Relaxed structures: Ni2PtCuAl2

Hydrostatic pressure was applied to Ni2PtCuAl2. The atoms and the lattice relaxed at each pressure.

Ni2PtCuAl2 (P-4m2), unstable to distortion according to a learned potential, relaxed in r2SCAN (VASP):
{"group": "P-4m2", "cell": {"a": 4.138, "c": 5.299}, "sites": [["Al", "2g", 0, 0.5, 0.2569], ["Cu", "1d", 0, 0, 0.5], ["Ni", "2g", 0, 0.5, 0.7253], ["Pt", "1a", 0, 0, 0]]}

Ni2PtCuAl2 (P-4m2), unstable to distortion according to a learned potential, relaxed in LDA (SIESTA):
{"group": "P-4m2", "cell": {"a": 4.092, "c": 5.244}, "sites": [["Al", "2g", 0, 0.5, 0.259], ["Cu", "1d", 0, 0, 0.5], ["Ni", "2g", 0, 0.5, 0.7273], ["Pt", "1a", 0, 0, 0]]}

Ni2PtCuAl2 (P-4m2), at 5 GPa, relaxed in PBEsol (VASP):
{"group": "P-4m2", "cell": {"a": 4.058, "c": 5.28}, "sites": [["Al", "2g", 0, 0.5, 0.2598], ["Cu", "1d", 0, 0, 0.5], ["Ni", "2g", 0, 0.5, 0.7271], ["Pt", "1a", 0, 0, 0]]}

Ni2PtCuAl2 (P-4m2), at 5 GPa, relaxed in r2SCAN (VASP):
{"group": "P-4m2", "cell": {"a": 4.065, "c": 5.302}, "sites": [["Al", "2g", 0, 0.5, 0.2594], ["Cu", "1d", 0, 0, 0.5], ["Ni", "2g", 0, 0.5, 0.725], ["Pt", "1a", 0, 0, 0]]}

Ni2PtCuAl2 (P-4m2), at 5 GPa, relaxed in LDA (SIESTA):
{"group": "P-4m2", "cell": {"a": 4.028, "c": 5.241}, "sites": [["Al", "2g", 0, 0.5, 0.2607], ["Cu", "1d", 0, 0, 0.5], ["Ni", "2g", 0, 0.5, 0.7269], ["Pt", "1a", 0, 0, 0]]}

Ni2PtCuAl2 (P-4m2), at 10 GPa, relaxed in PBEsol (VASP):
{"group": "P-4m2", "cell": {"a": 3.997, "c": 5.283}, "sites": [["Al", "2g", 0, 0.5, 0.2617], ["Cu", "1d", 0, 0, 0.5], ["Ni", "2g", 0, 0.5, 0.7267], ["Pt", "1a", 0, 0, 0]]}

Ni2PtCuAl2 (P-4m2), at 10 GPa, relaxed in r2SCAN (VASP):
{"group": "P-4m2", "cell": {"a": 4.003, "c": 5.303}, "sites": [["Al", "2g", 0, 0.5, 0.2613], ["Cu", "1d", 0, 0, 0.5], ["Ni", "2g", 0, 0.5, 0.7247], ["Pt", "1a", 0, 0, 0]]}

Ni2PtCuAl2 (P-4m2), at 10 GPa, relaxed in LDA (SIESTA):
{"group": "P-4m2", "cell": {"a": 3.969, "c": 5.244}, "sites": [["Al", "2g", 0, 0.5, 0.2623], ["Cu", "1d", 0, 0, 0.5], ["Ni", "2g", 0, 0.5, 0.7265], ["Pt", "1a", 0, 0, 0]]}

Ni2PtCuAl2 (P-4m2), at 20 GPa, relaxed in PBEsol (VASP):
{"group": "P-4m2", "cell": {"a": 3.893, "c": 5.292}, "sites": [["Al", "2g", 0, 0.5, 0.2645], ["Cu", "1d", 0, 0, 0.5], ["Ni", "2g", 0, 0.5, 0.7259], ["Pt", "1a", 0, 0, 0]]}

Ni2PtCuAl2 (P-4m2), at 20 GPa, relaxed in r2SCAN (VASP):
{"group": "P-4m2", "cell": {"a": 3.9, "c": 5.309}, "sites": [["Al", "2g", 0, 0.5, 0.2641], ["Cu", "1d", 0, 0, 0.5], ["Ni", "2g", 0, 0.5, 0.7241], ["Pt", "1a", 0, 0, 0]]}

Ni2PtCuAl2 (P-4m2), at 20 GPa, relaxed in LDA (SIESTA):
{"group": "P-4m2", "cell": {"a": 3.866, "c": 5.263}, "sites": [["Al", "2g", 0, 0.5, 0.2648], ["Cu", "1d", 0, 0, 0.5], ["Ni", "2g", 0, 0.5, 0.7254], ["Pt", "1a", 0, 0, 0]]}
